Relaxed structures: Pt2GeSi

Films of Pt2GeSi with (010) faces were cut to different thicknesses. Each has the bulk's composition, and bare surfaces. Indices refer to the conventional cell of the ordered crystal (P21/m). The in-plane lattice was held at the bulk's, and all atoms relaxed.

The (010) surface of Pt2GeSi (P21/m), 3.6 Å film, relaxed in PBEsol (VASP):
8
Lattice="6.0412 -0.0002 0 -0.0275 5.6558 0 0 0 14.8216" pbc="T T F"
Ge 3 4.241 5.918
Si -0.007 1.414 6.233
Pt 1.536 0.001 7.407
Pt 1.522 2.829 7.415
Pt 4.492 2.826 7.407
Pt 4.478 5.654 7.415
Si -0.02 4.242 8.588
Ge 3.013 1.415 8.904

The (010) surface of Pt2GeSi (P21/m), 5.5 Å film, relaxed in PBEsol (VASP):
12
Lattice="6.0412 -0.0002 0 -0.0275 5.6558 0 0 0 16.6432" pbc="T T F"
Ge 2.571 4.621 6.404
Si 0.373 1.788 6.648
Pt 4.28 2.801 6.712
Pt 4.865 5.599 6.673
Pt 1.204 0.023 8.322
Ge 3.484 1.064 8.322
Pt 1.759 2.873 8.322
Si 5.557 3.953 8.322
Pt 4.28 2.801 9.931
Si 0.373 1.788 9.995
Pt 4.865 5.599 9.97
Ge 2.571 4.621 10.24

The (010) surface of Pt2GeSi (P21/m), 7.3 Å film, relaxed in PBEsol (VASP):
16
Lattice="6.0412 -0.0002 0 -0.0275 5.6558 0 0 0 18.4649" pbc="T T F"
Ge 2.495 4.654 6.291
Si 0.271 1.762 6.642
Pt 4.786 5.558 6.717
Pt 4.207 2.804 6.757
Pt 1.703 2.855 8.207
Pt 1.133 0.022 8.281
Ge 3.472 1.066 8.374
Si 5.497 3.909 8.379
Si 0.517 1.746 10.086
Ge 2.542 4.589 10.091
Pt 4.881 5.634 10.184
Pt 4.311 2.801 10.258
Pt 1.228 0.097 11.748
Pt 1.807 2.852 11.707
Si 5.743 3.894 11.823
Ge 3.519 1.001 12.174
